Crystal record: Sn4GeTe5 (R-3m)

The starting structure is a calculated one from the Alexandria database (agm003655013).

Our DFT code relaxed the cell in PBEsol, with our DFT code's soft PAW datasets, plane waves to 420 eV, Gaussian smearing of 0.02 eV. That geometry also served for the hybrid HISS (our DFT code). A copy was also relaxed with the machine-learned potential PET-MAD-S 1.6.

Computing times, on virtual CPUs of a shared AMD EPYC server
Method | k-points | One run
PBEsol (our DFT code) | 7×7×7 | 98 s on 2 CPUs
r2SCAN (VASP) | 7×7×7 | not given
mBEEF (VASP) | 7×7×7 | not given
HISS (our DFT code) | 4×4×4 | 94 s on 4 CPUs
HSE06 (VASP) | 4×4×4 | not given
PET-MAD-S 1.6 | n/a | under 1 s on 1 CPU
One run is the wall time to compute the 10-atom cell from scratch, at fixed geometry with those k-points, plus any analysis of its bands, orbitals and charges, which differs between methods. Semilocal runs correct the energies, forces and stresses of HISS (our DFT code) and HSE06 (VASP) for a coarse k-mesh, and a single run's time leaves them out.

Spin-orbit coupling is left out of the properties listed below, though the crystal holds Te. HISS is a doubly range-separated hybrid on PBE, with exact exchange only at middle range.

{"space_group": "R-3m (No. 166, hexagonal axes)", "abc_angstrom": [4.387, 4.387, 53.916], "angles": [90, 90, 120], "sites": [["Ge", "3a", 0, 0, 0], ["Sn", "6c", 0, 0, 0.2009], ["Sn", "6c", 0, 0, 0.3973], ["Te", "3b", 0, 0, 0.5], ["Te", "6c", 0, 0, 0.0982], ["Te", "6c", 0, 0, 0.3037]]}

Property | Method and value
Band gap (eV) | PBEsol gives 0.00, HISS gives 0.20
Formation energy (eV/atom) | PBEsol gives −0.248, PET-MAD-S 1.6 gives −0.223
Volume per atom (Å³) | PBEsol gives 29.96, PET-MAD-S 1.6 gives 31.33
Bulk modulus (GPa) | PBEsol gives 49, PET-MAD-S 1.6 gives 39
Shear modulus (GPa) | PBEsol gives 33, PET-MAD-S 1.6 gives 23
Debye temperature from elasticity (K) | PBEsol gives 239, PET-MAD-S 1.6 gives 200

It has no band gap in PBEsol.

The measured bulk modulus is 36.89 GPa (Levental, 2021; on samples of about this composition whose sites are disordered), while PBEsol gives 49 GPa.

The polar vibrations of monochalcogenides of Ge, Sn or Pb are sensitive to the pseudopotential, the basis and, with a narrow gap or none, the k-mesh. Under one functional, two programs can differ on them by tens of cm⁻¹, and even on whether the cell is stable, so a difference between methods needn't come from the functional. At 0 K, PBEsol finds a vibration that is very soft or unstable.